Monoclinic Ag2CoNiF7 from first principles

The starting structure is that of Ag2NiFeF7 (Imma), with Fe replaced by Co.

Method
VASP relaxed the atoms and the lattice in PBE+U, with PBE PAW potentials (F, Co, Ni_pv, Ag), a 520 eV cutoff, Gaussian smearing of 0.05 eV, U = 3.32 eV on Co d, U = 6.2 eV on Ni d and 4×4×4 k-points along the computed cell's own vectors. r2SCAN was run once at that geometry, with no U, from the same starting spins. The spins are collinear and spin–orbit coupling is left out, so no moment has an orbital part. An atom's moment is the part within a sphere round it, so the atoms' moments needn't add up to the cell's. In a test, such moments on V to Ni lay typically 0.2 to 0.4 μB from measured ordered moments. In a test, a search of spin orders like the one below ended with antiparallel spins for three in four known antiferromagnets, and with parallel ones for seven in eight ferromagnets.

Computing times, on virtual CPUs of a shared server
Method | k-points | Work | Runs | Total CPU time
PBE+U (VASP) | 4×4×4 | 1 cell of 22 atoms, relaxed | 27 | 110 h
r2SCAN (VASP) | 4×4×4 | 1 cell of 22 atoms, fixed geometry | 1 | 22 h
A total includes any relaxation, mostly from another method's geometry, and further runs for band edges, spin states, other properties or references, whose cells and meshes can differ.

The relaxed crystal lies within 0.1 Å of the higher symmetry Imma. In a test of crystals so near a higher symmetry, about one in twenty had stopped over 1 meV per atom short of its minimum. In a metal, r2SCAN tends to overstate moments. The PBE+U formation energy is against the pure elements, each relaxed by the same method but with no U on Co or Ni. It includes the fitted corrections of Wang et al. (2021) that the Materials Project uses: −0.462 eV for each F, −1.638 eV for each Co and −2.541 eV for each Ni. In a test on known compounds, such values lay typically 0.05 eV per atom from measured enthalpies, and over 0.18 in one case of ten. It doesn't show whether the crystal is stable against other compounds.

Structure
The crystal is monoclinic (C2/m). Its 22-atom cell in extended XYZ format, in Å:
22
Lattice="-3.705 5.2789 3.7524 3.705 -5.2796 3.7534 3.705 5.2796 -3.7534" pbc="T T T"
F 0 1.024 5.557
F 3.705 -1.028 1.797
F 1.498 1.251 3.245
F -1.489 4.043 3.21
F 1.489 4.043 3.21
F 2.207 6.531 -0.508
F 1.498 -1.252 4.261
F 2.216 1.236 0.542
F 5.195 1.236 0.542
F 2.207 4.028 0.507
F 3.705 2.647 2.539
F 3.705 4.255 -1.804
F 0 6.307 1.955
F 0 2.631 1.213
Co -1.853 2.639 1.876
Co 1.853 2.639 1.876
Ni 0 0 3.753
Ni 3.705 0 0
Ag 0 0 0
Ag 0 5.279 -0.001
Ag 1.853 -2.64 1.877
Ag 1.853 2.64 -1.877

Spin moments in μB, in the same order of atoms:
PBE+U: 0.08 0.04 0.09 0.05 0.05 0.09 0.09 0.05 0.05 0.09 0.13 0.08 0.04 0.13 3.07 3.07 1.86 −1.82 0.25 0.25 0.10 0.10
r2SCAN: 0.08 0.01 0.11 0.06 0.06 0.11 0.11 0.06 0.06 0.11 0.14 0.08 0.01 0.14 3.07 3.07 1.82 −1.71 0.23 0.22 0.06 0.06

Results
Property | Method and value
Net spin moment of the 22-atom cell | PBE+U gives 8.00 μB, r2SCAN gives 8.00 μB
Formation energy | PBE+U gives −1.907 eV/atom
Volume | PBE+U gives 13.35 Å³ per atom

In PBE+U the state given has antiparallel spins that don't cancel, and no gap or one of under 0.1 eV. Its spins started with sizes of 4 μB on Co and 3 μB on Ni. The crystal was first relaxed from a start with parallel spins, and two other patterns of signs were then tried at that geometry. The lower lay 27 meV per atom of Co or Ni below the first state, so it was relaxed in its turn and is the one given. The first had parallel spins, with a net moment of 12.00 μB for this cell. An order that wasn't tried may lie lower. The same was done from low starting moments on Co and Ni, which ended 48 meV per atom higher, with up to 1.8 μB on Co or Ni. The relaxation kept the symmetry of the atoms and their starting spins. Any distortions of under 0.02 Å were then averaged out. The crystal started in the space group Imma and ended in C2/m. That change may belong to this one state at 0 K, and need not be seen in a sample.